Relaxed structures: PbCaZnS3

In PbCaZnS3, a fraction x of the Pb atoms was replaced by Sr. Every composition used one cell of 12 atoms with 2 of these sites, and the atoms and the lattice relaxed.

SrPbCa2Zn2S6 (Amm2), unstable to distortion according to a learned potential, relaxed in PBEsol (GPAW):
{"group": "Amm2", "cell": {"a": 10.595, "b": 3.917, "c": 13.015}, "sites": [["Ca", "4c", 0.249, 0, 0.0011], ["Pb", "2a", 0, 0, 0.7586], ["S", "2a", 0, 0, 0.0761], ["S", "2b", 0.5, 0, 0.922], ["S", "4c", 0.1698, 0, 0.3601], ["S", "4c", 0.329, 0, 0.6369], ["Sr", "2b", 0.5, 0, 0.2459], ["Zn", "2a", 0, 0, 0.4727], ["Zn", "2b", 0.5, 0, 0.5284]]}

SrCaZnS3 (Cmcm), unstable to distortion according to a learned potential, relaxed in PBEsol (GPAW):
{"group": "Cmcm", "cell": {"a": 3.936, "b": 12.984, "c": 10.564}, "sites": [["Ca", "4a", 0, 0, 0], ["S", "4c", 0, 0.0765, 0.25], ["S", "8f", 0, 0.3616, 0.0781], ["Sr", "4c", 0, 0.2476, 0.75], ["Zn", "4c", 0, 0.4701, 0.25]]}
